Relaxed structures: Pb2TiNbO6

In Pb2TiNbO6, every Pb atom was replaced by Ca or Ba. Each began in the structure of Pb2TiNbO6, and the atoms and the lattice relaxed within its symmetry.

Ba2TiNbO6 (P4/mmm), held on the lattice of Pb2TiNbO6, relaxed in PBE (VASP):
{"group": "P4/mmm", "cell": {"a": 4.03, "c": 8.057}, "sites": [["Ba", "2g", 0, 0, 0.2403], ["Nb", "1d", 0.5, 0.5, 0.5], ["O", "2e", 0, 0.5, 0.5], ["O", "2f", 0, 0.5, 0], ["O", "2h", 0.5, 0.5, 0.2498], ["Ti", "1c", 0.5, 0.5, 0]]}
